Relaxed structures: YVO4

In YVO4, every Y atom was replaced by Al, In or Lu. Each began in the structure of YVO4, and the atoms and the lattice relaxed within its symmetry.

InVO4 (I41/a), held on the lattice of YVO4, relaxed in PBEsol (VASP):
{"group": "I4_1/a", "origin": 2, "cell": {"a": 5.009, "c": 11.126}, "sites": [["In", "4a", 0, 0.25, 0.125], ["O", "16f", 0.1577, 0.0063, 0.2958], ["V", "4b", 0, 0.25, 0.625]]}
